Relaxed structures: Ga2AlP3

Films of Ga2AlP3 with (100) faces were cut to different thicknesses. Each has the bulk's composition, and bare surfaces. Indices refer to the conventional cell of the ordered crystal (C2). On the cubic axes of the simpler crystal in which Al and Ga aren't told apart, (100) is of the type {110}. The in-plane lattice was held at the bulk's, and all atoms relaxed.

Ga2AlP3 (C2), relaxed in r2SCAN (VASP):
{"group": "C2", "cell": {"a": 12.204, "b": 5.458, "c": 7.718, "beta": 108.42}, "sites": [["Al", "4c", 0.1666, 0.8333, 0.3332], ["Ga", "2a", 0, 0.3333, 0], ["Ga", "2b", 0, 0.3334, 0.5], ["Ga", "4c", 0.1666, 0.8334, 0.8337], ["P", "4c", 0.0001, 0.0833, 0.2499], ["P", "4c", 0.1665, 0.5832, 0.0834], ["P", "4c", 0.1668, 0.5835, 0.5833]]}

Ga2AlP3 (C2), relaxed in PBEsol (VASP):
{"group": "C2", "cell": {"a": 12.183, "b": 5.448, "c": 7.706, "beta": 108.43}, "sites": [["Al", "4c", 0.1666, 0.8334, 0.3331], ["Ga", "2a", 0, 0.3333, 0], ["Ga", "2b", 0, 0.3333, 0.5], ["Ga", "4c", 0.1666, 0.8333, 0.834], ["P", "4c", 0.0002, 0.0839, 0.7504], ["P", "4c", 0.1664, 0.5837, 0.5837], ["P", "4c", 0.1665, 0.5825, 0.083]]}

The (100) surface of Ga2AlP3 (C2), 5.8 Å film, relaxed in r2SCAN (VASP):
12
Lattice="5.4579 0 0 0 7.7185 0 0 0 16.8515" pbc="T T F"
P 0.455 1.929 6.303
P 0.455 5.791 6.303
Ga 1.62 0.001 6.832
Al 1.624 3.86 6.83
P 3.361 0.001 8.436
Ga 4.765 1.931 8.426
P 3.361 3.86 8.415
Ga 4.765 5.79 8.426
Al 1.624 0.001 10.021
Ga 1.62 3.86 10.02
P 0.455 1.932 10.548
P 0.455 5.788 10.548

The (100) surface of Ga2AlP3 (C2), 5.8 Å film, relaxed in PBEsol (VASP):
12
Lattice="5.4482 0 0 0 7.7061 0 0 0 16.8515" pbc="T T F"
P 0.441 1.92 6.293
P 0.441 5.788 6.293
Ga 1.616 0.001 6.849
Al 1.613 3.854 6.849
P 3.371 0.001 8.432
Ga 4.777 1.928 8.426
P 3.371 3.854 8.42
Ga 4.777 5.781 8.426
Al 1.613 0.001 10.002
Ga 1.616 3.854 10.003
P 0.441 1.935 10.559
P 0.441 5.773 10.559

The (100) surface of Ga2AlP3 (C2), 11.6 Å film, relaxed in r2SCAN (VASP):
24
Lattice="5.4579 0 0 0 7.7185 0 0 0 22.6304" pbc="T T F"
P 0.401 1.928 6.293
P 0.401 5.792 6.297
Ga 1.526 0.002 6.901
Al 1.522 3.86 6.906
Ga 4.646 1.931 8.332
Ga 4.644 5.789 8.334
P 3.277 0.001 8.437
P 3.279 3.86 8.43
P 0.53 1.929 10.318
P 0.527 5.793 10.318
Al 1.906 0.001 10.383
Ga 1.901 3.863 10.383
Al 4.635 1.932 12.247
Ga 4.63 5.788 12.248
P 3.259 0.004 12.313
P 3.255 3.858 12.312
P 0.549 1.932 14.194
P 0.55 5.791 14.201
Ga 1.918 0.002 14.299
Ga 1.915 3.862 14.297
Ga 4.255 1.931 15.729
Al 4.251 5.791 15.724
P 3.13 0.004 16.337
P 3.13 3.859 16.333

The (100) surface of Ga2AlP3 (C2), 11.6 Å film, relaxed in PBEsol (VASP):
24
Lattice="5.4482 0 0 0 7.7061 0 0 0 22.6304" pbc="T T F"
P 0.388 1.919 6.284
P 0.389 5.788 6.29
Ga 1.516 0.002 6.929
Al 1.504 3.853 6.938
Ga 4.646 1.927 8.331
Ga 4.642 5.78 8.334
P 3.28 0 8.445
P 3.283 3.854 8.443
P 0.533 1.931 10.31
P 0.525 5.78 10.314
Al 1.906 0 10.389
Ga 1.904 3.859 10.386
Al 4.63 1.93 12.242
Ga 4.628 5.777 12.244
P 3.249 3.856 12.317
P 3.257 7.705 12.32
P 0.556 1.929 14.185
P 0.559 5.782 14.187
Ga 1.921 0.002 14.299
Ga 1.918 3.856 14.297
Ga 4.24 1.928 15.701
Al 4.228 5.783 15.692
P 3.112 0.01 16.346
P 3.113 3.847 16.34

The (100) surface of Ga2AlP3 (C2), 17.3 Å film, relaxed in r2SCAN (VASP):
36
Lattice="5.4579 0 0 0 7.7185 0 0 0 28.4093" pbc="T T F"
P 0.37 1.928 6.293
P 0.37 5.791 6.296
Ga 1.498 0.001 6.893
Al 1.494 3.859 6.899
Ga 4.62 1.931 8.336
Ga 4.618 5.789 8.337
P 3.25 0 8.426
P 3.251 3.86 8.42
P 0.499 1.929 10.326
P 0.497 5.792 10.323
Al 1.874 0 10.365
Ga 1.871 3.863 10.366
P 3.244 0.002 12.282
Al 4.608 1.932 12.266
P 3.243 3.86 12.283
Ga 4.609 5.788 12.268
Ga 1.873 0.002 14.205
P 0.509 1.933 14.202
Ga 1.872 3.861 14.205
P 0.509 5.789 14.207
P 3.244 0.002 16.128
Ga 4.609 1.934 16.142
P 3.243 3.862 16.126
Al 4.608 5.791 16.143
Al 1.874 0.004 18.044
Ga 1.871 3.859 18.043
P 0.497 1.93 18.086
P 0.499 5.793 18.083
P 3.25 0.004 19.983
P 3.251 3.863 19.989
Ga 4.618 1.934 20.072
Ga 4.62 5.792 20.073
Ga 1.498 0.003 21.517
Al 1.494 3.863 21.511
P 0.37 1.931 22.114
P 0.37 5.794 22.116

The (100) surface of Ga2AlP3 (C2), 17.3 Å film, relaxed in PBEsol (VASP):
36
Lattice="5.4482 0 0 0 7.7061 0 0 0 28.4093" pbc="T T F"
P 0.357 1.919 6.29
P 0.358 5.788 6.294
Ga 1.488 0.001 6.926
Al 1.476 3.853 6.934
Ga 4.619 1.927 8.341
Ga 4.617 5.779 8.342
P 3.253 0 8.437
P 3.256 3.853 8.437
P 0.501 1.93 10.325
P 0.493 5.779 10.325
Al 1.873 0 10.372
Ga 1.871 3.859 10.371
Al 4.602 1.929 12.268
P 3.234 3.857 12.288
Ga 4.603 5.776 12.268
P 3.241 7.703 12.29
Ga 1.869 0.002 14.205
P 0.511 1.931 14.206
Ga 1.869 3.855 14.205
P 0.511 5.779 14.203
P 3.241 0.007 16.119
Ga 4.603 1.934 16.141
P 3.234 3.853 16.122
Al 4.602 5.781 16.142
Al 1.873 0.004 18.037
Ga 1.871 3.851 18.039
P 0.493 1.931 18.084
P 0.501 5.78 18.084
P 3.253 0.004 19.972
P 3.256 3.857 19.973
Ga 4.617 1.931 20.067
Ga 4.619 5.783 20.068
Ga 1.488 0.003 21.484
Al 1.476 3.857 21.475
P 0.358 1.922 22.116
P 0.357 5.791 22.119
